Relaxed structures: GeSiO4

In GeSiO4, one O atom in 16 (site 2 of 2) was replaced by N or F. All runs used one cell of 24 atoms, in which the atoms and the lattice relaxed.

N substituting for O (site 2 of 2) in GeSiO4 (C2221), 1 in 16, spin-polarized, relaxed in PBE (VASP):
24
Lattice="-0.0255 7.2386 0.0256 -7.2066 0.0255 0.0055 3.6106 -3.6067 7.0672" pbc="T T T"
Si -2.276 3.666 0.041
O -3.231 2.38 0.38
O -6.801 5.96 0.365
O -4.917 0.306 1.317
O -1.337 3.967 1.344
Ge -3.619 1.386 1.782
Ge -0.008 5.024 1.8
O -2.254 0.377 2.216
O -5.887 3.997 2.254
O -0.413 -1.25 3.171
O -4.075 2.32 3.19
Si -1.367 0.028 3.547
Si -4.981 3.63 3.566
O -0.414 1.304 3.922
O -3.97 4.862 3.928
O -2.259 -0.315 4.873
O 1.335 3.299 4.899
Ge -3.612 -1.361 5.305
Ge -0.01 2.258 5.335
N 2.161 -0.308 5.626
O -1.351 3.314 5.743
O -3.153 -2.308 6.72
O 0.395 1.369 6.799
Si -2.236 3.64 7.078

F substituting for O (site 2 of 2) in GeSiO4 (C2221), 1 in 16, spin-polarized, relaxed in PBE (VASP):
24
Lattice="-0.0597 7.4743 0.2133 -7.1303 0.063 0.0997 3.5003 -3.5561 7.2192" pbc="T T T"
Si -2.338 4.056 0.468
O -6.667 6.17 0.61
O -3.153 2.686 0.743
O -4.77 0.384 1.196
O -1.547 4.565 1.79
Ge -3.659 1.502 1.937
Ge -0.015 5.409 2.044
O -2.288 0.522 2.409
O -5.98 4.246 2.596
O -0.136 -0.871 3.103
O -4.426 2.223 3.339
Si -1.32 0.124 3.667
Si -5.048 3.667 3.809
O -3.799 4.675 4.131
O -0.58 1.469 4.225
O -2.107 -0.604 4.891
O 1.232 3.405 5.101
Ge -3.609 -1.532 5.21
Ge -0.174 2.474 5.595
O -1.469 3.579 5.998
F 2.248 0.208 6.521
O -3.244 -2.307 6.793
O 0.149 1.62 7.097
Si -2.303 3.934 7.369
